Relaxed structures: MoSe2

The amount of V in a sheet of MoSe2 was varied, by putting it in place of one Mo atom in cells of 36, 21 and 12 atoms. In each cell the atoms and the in-plane lattice relaxed.

A sheet of MoSe2, relaxed in PBEsol+U (Quantum ESPRESSO):
3
Lattice="3.2649 0 0 -1.6324 2.8275 0 0 0 16.3483" pbc="T T F"
Se 1.632 0.942 6.511
Mo 0 1.885 8.174
Se 1.632 0.942 9.838

V substituting for Mo in a sheet of MoSe2, 8.33% V, relaxed in r2SCAN (VASP):
36
Lattice="9.954 -5.7469 0 0 11.4938 0 0 0 16.3483" pbc="T T F"
Se 8.328 -4.77 6.548
Se 3.317 -1.914 6.514
Se 6.635 -1.915 6.515
Se 1.626 0.977 6.548
Se 4.975 0.958 6.514
Se 8.296 0.956 6.514
Se 0 3.793 6.548
Se 3.319 3.832 6.515
Se 6.637 3.833 6.514
Se 1.658 6.703 6.514
Se 4.979 6.705 6.514
Se 0 9.577 6.515
Mo 4.975 -0.957 8.174
Mo 8.285 -0.951 8.174
V 0 1.916 8.174
Mo 3.329 1.921 8.174
Mo 6.636 1.916 8.174
Mo 1.669 4.796 8.174
Mo 4.979 4.79 8.174
Mo 8.294 4.777 8.174
Mo 0 7.66 8.174
Mo 3.318 7.663 8.174
Mo 6.625 7.668 8.174
Mo 1.66 10.524 8.174
Se 8.328 -4.77 9.801
Se 3.317 -1.914 9.834
Se 6.635 -1.915 9.833
Se 1.626 0.977 9.801
Se 4.975 0.958 9.834
Se 8.296 0.956 9.834
Se 0 3.793 9.801
Se 3.319 3.832 9.833
Se 6.637 3.833 9.834
Se 1.658 6.703 9.834
Se 4.979 6.705 9.834
Se 0 9.577 9.833

V substituting for Mo in a sheet of MoSe2, 14.3% V, spin-polarized, relaxed in r2SCAN (VASP):
21
Lattice="8.3186 -2.8816 0 -1.6637 8.6449 0 0 0 16.3483" pbc="T T F"
Se 5.001 0.957 6.512
Se 3.319 3.835 6.512
Se 6.653 3.853 6.512
Se 1.664 6.724 6.51
Se 6.675 -1.911 6.563
Se 1.644 0.973 6.563
Se -0.001 3.819 6.563
Mo 4.966 -0.953 8.174
V 0 1.921 8.174
Mo 3.362 1.918 8.174
Mo 6.64 1.953 8.174
Mo 1.683 4.82 8.174
Mo 4.971 4.774 8.174
Mo 0.006 7.659 8.174
Se 6.675 -1.911 9.785
Se 1.644 0.973 9.785
Se 5.001 0.957 9.836
Se -0.001 3.819 9.785
Se 3.319 3.835 9.836
Se 6.653 3.853 9.836
Se 1.664 6.724 9.838

V substituting for Mo in a sheet of MoSe2, 25% V, spin-polarized, relaxed in r2SCAN (VASP):
12
Lattice="6.66 0 0 -3.33 5.7677 0 0 0 16.3483" pbc="T T F"
Se 3.33 3.845 6.5
Se 1.64 0.976 6.556
Se 5.02 0.976 6.556
Se 0 3.816 6.556
V 0 1.923 8.174
Mo 3.33 1.943 8.174
Mo -1.683 4.796 8.174
Mo 1.683 4.796 8.174
Se 1.64 0.976 9.792
Se 5.02 0.976 9.792
Se 0 3.816 9.792
Se 3.33 3.845 9.848

V substituting for Mo in a sheet of MoSe2, 25% V, spin-polarized, relaxed in PBEsol+U (Quantum ESPRESSO):
12
Lattice="6.5462 0 0 -3.2731 5.6692 0 0 0 16.3483" pbc="T T F"
Se 1.609 0.961 6.548
Se 4.937 0.961 6.548
Se 0 3.748 6.548
Se 3.273 3.779 6.485
V 0 1.89 8.174
Mo 3.273 1.915 8.174
Mo -1.658 4.712 8.174
Mo 1.658 4.712 8.174
Se 1.609 0.961 9.8
Se 4.937 0.961 9.8
Se 0 3.748 9.8
Se 3.273 3.779 9.863
